Relaxed structures: LiTiPtGa

The Li and Pt atoms of LiTiPtGa were arranged in different patterns on the sites that they share. All patterns used one cell of 16 atoms with 8 of these sites, and the atoms and the lattice relaxed.

LiTiPtGa (F-43m), relaxed in WC (ABINIT):
{"group": "F-43m", "cell": {"a": 6.079}, "sites": [["Ga", "4d", 0.25, 0.25, 0.75], ["Li", "4a", 0, 0, 0], ["Pt", "4b", 0, 0, 0.5], ["Ti", "4c", 0.25, 0.25, 0.25]]}

LiTiPtGa (F-43m), relaxed in TPSS (VASP):
{"group": "F-43m", "cell": {"a": 6.102}, "sites": [["Ga", "4d", 0.25, 0.25, 0.75], ["Li", "4a", 0, 0, 0], ["Pt", "4b", 0, 0, 0.5], ["Ti", "4c", 0.25, 0.25, 0.25]]}

LiTiPtGa (F-43m), relaxed in TM (VASP):
{"group": "F-43m", "cell": {"a": 6.063}, "sites": [["Ga", "4d", 0.25, 0.25, 0.75], ["Li", "4a", 0, 0, 0], ["Pt", "4b", 0, 0, 0.5], ["Ti", "4c", 0.25, 0.25, 0.25]]}

LiTiPtGa (P42/mmc), relaxed in r2SCAN (VASP):
{"group": "P4_2/mmc", "cell": {"a": 3.956, "c": 7.389}, "sites": [["Ga", "2d", 0, 0.5, 0.5], ["Li", "2e", 0, 0, 0.25], ["Pt", "2f", 0.5, 0.5, 0.25], ["Ti", "2c", 0, 0.5, 0]]}

LiTiPtGa (P42/mmc), relaxed in PBEsol (VASP):
{"group": "P4_2/mmc", "cell": {"a": 3.932, "c": 7.345}, "sites": [["Ga", "2d", 0, 0.5, 0.5], ["Li", "2e", 0, 0, 0.25], ["Pt", "2f", 0.5, 0.5, 0.25], ["Ti", "2c", 0, 0.5, 0]]}

LiTiPtGa (P-43m), unstable to distortion according to a learned potential, relaxed in PBEsol (VASP):
{"group": "P-43m", "cell": {"a": 6.1}, "sites": [["Ga", "4e", 0.2377, 0.2377, 0.2377], ["Li", "1a", 0, 0, 0], ["Li", "3d", 0, 0, 0.5], ["Pt", "1b", 0.5, 0.5, 0.5], ["Pt", "3c", 0, 0.5, 0.5], ["Ti", "4e", 0.251, 0.251, 0.749]]}

LiTiPtGa (P-43m), unstable to distortion according to a learned potential, relaxed in WC (ABINIT):
{"group": "P-43m", "cell": {"a": 6.123}, "sites": [["Ga", "4e", 0.2376, 0.2376, 0.2376], ["Li", "1a", 0, 0, 0], ["Li", "3d", 0, 0, 0.5], ["Pt", "1b", 0.5, 0.5, 0.5], ["Pt", "3c", 0, 0.5, 0.5], ["Ti", "4e", 0.2529, 0.2529, 0.7471]]}

LiTiPtGa (P-43m), unstable to distortion according to a learned potential, relaxed in TPSS (VASP):
{"group": "P-43m", "cell": {"a": 6.136}, "sites": [["Ga", "4e", 0.2384, 0.2384, 0.2384], ["Li", "1a", 0, 0, 0], ["Li", "3d", 0, 0, 0.5], ["Pt", "1b", 0.5, 0.5, 0.5], ["Pt", "3c", 0, 0.5, 0.5], ["Ti", "4e", 0.2501, 0.2501, 0.7499]]}

LiTiPtGa (P-43m), unstable to distortion according to a learned potential, relaxed in TM (VASP):
{"group": "P-43m", "cell": {"a": 6.093}, "sites": [["Ga", "4e", 0.2396, 0.2396, 0.2396], ["Li", "1a", 0, 0, 0], ["Li", "3d", 0, 0, 0.5], ["Pt", "1b", 0.5, 0.5, 0.5], ["Pt", "3c", 0, 0.5, 0.5], ["Ti", "4e", 0.2471, 0.2471, 0.7529]]}

LiTiPtGa (P4/nmm), relaxed in r2SCAN (VASP):
{"group": "P4/nmm", "origin": 2, "cell": {"a": 4.635, "c": 5.608}, "sites": [["Ga", "2c", 0.25, 0.25, 0.7806], ["Li", "2a", 0.25, 0.75, 0], ["Pt", "2b", 0.25, 0.75, 0.5], ["Ti", "2c", 0.25, 0.25, 0.285]]}

LiTiPtGa (P4/nmm), relaxed in PBEsol (VASP):
{"group": "P4/nmm", "origin": 2, "cell": {"a": 4.588, "c": 5.599}, "sites": [["Ga", "2c", 0.25, 0.25, 0.7784], ["Li", "2a", 0.25, 0.75, 0], ["Pt", "2b", 0.25, 0.75, 0.5], ["Ti", "2c", 0.25, 0.25, 0.2811]]}
